Relaxed structures: ZnBi2SnO6

In ZnBi2SnO6, one Bi atom in 8 (site 2 of 2) was replaced by Ti or As. All runs used one cell of 40 atoms, in which the atoms and the lattice relaxed.

Ti substituting for Bi (site 2 of 2) in ZnBi2SnO6 (R3), 1 in 8, spin-polarized, relaxed in PBEsol (VASP):
{"group": "R3", "cell": {"a": 11.298, "c": 14.21}, "sites": [["Bi", "3a", 0, 0, 0.4986], ["Bi", "9b", 0.003, 0.4969, 0.4962], ["Bi", "9b", 0.1666, 0.8331, 0.3335], ["O", "9b", 0.0044, 0.7059, 0.4522], ["O", "9b", 0.0096, 0.2127, 0.4485], ["O", "9b", 0.0123, 0.3051, 0.9499], ["O", "9b", 0.0132, 0.8374, 0.9591], ["O", "9b", 0.0204, 0.1473, 0.1157], ["O", "9b", 0.0379, 0.8818, 0.6179], ["O", "9b", 0.1804, 0.0542, 0.7838], ["O", "9b", 0.1896, 0.1405, 0.2817], ["Sn", "3a", 0, 0, 0.7184], ["Sn", "9b", 0.0079, 0.5017, 0.7171], ["Ti", "3a", 0, 0, 0.0171], ["Zn", "3a", 0, 0, 0.2258], ["Zn", "9b", 0.168, 0.8239, 0.5628]]}

As substituting for Bi (site 2 of 2) in ZnBi2SnO6 (R3), 1 in 8, relaxed in PBEsol (VASP):
{"group": "R3", "cell": {"a": 11.401, "c": 14.36}, "sites": [["As", "3a", 0, 0, 0.035], ["Bi", "3a", 0, 0, 0.5008], ["Bi", "9b", 0.0067, 0.5081, 0.5005], ["Bi", "9b", 0.1649, 0.3338, 0.3362], ["O", "9b", 0.0062, 0.2142, 0.4501], ["O", "9b", 0.01, 0.7128, 0.4495], ["O", "9b", 0.0161, 0.3027, 0.9505], ["O", "9b", 0.0162, 0.7978, 0.9465], ["O", "9b", 0.0331, 0.8814, 0.6167], ["O", "9b", 0.0415, 0.1474, 0.1132], ["O", "9b", 0.1769, 0.0464, 0.783], ["O", "9b", 0.1817, 0.1355, 0.2835], ["Sn", "3a", 0, 0, 0.7176], ["Sn", "9b", 0.0027, 0.5031, 0.7148], ["Zn", "3a", 0, 0, 0.2407], ["Zn", "9b", 0.1661, 0.3358, 0.5625]]}
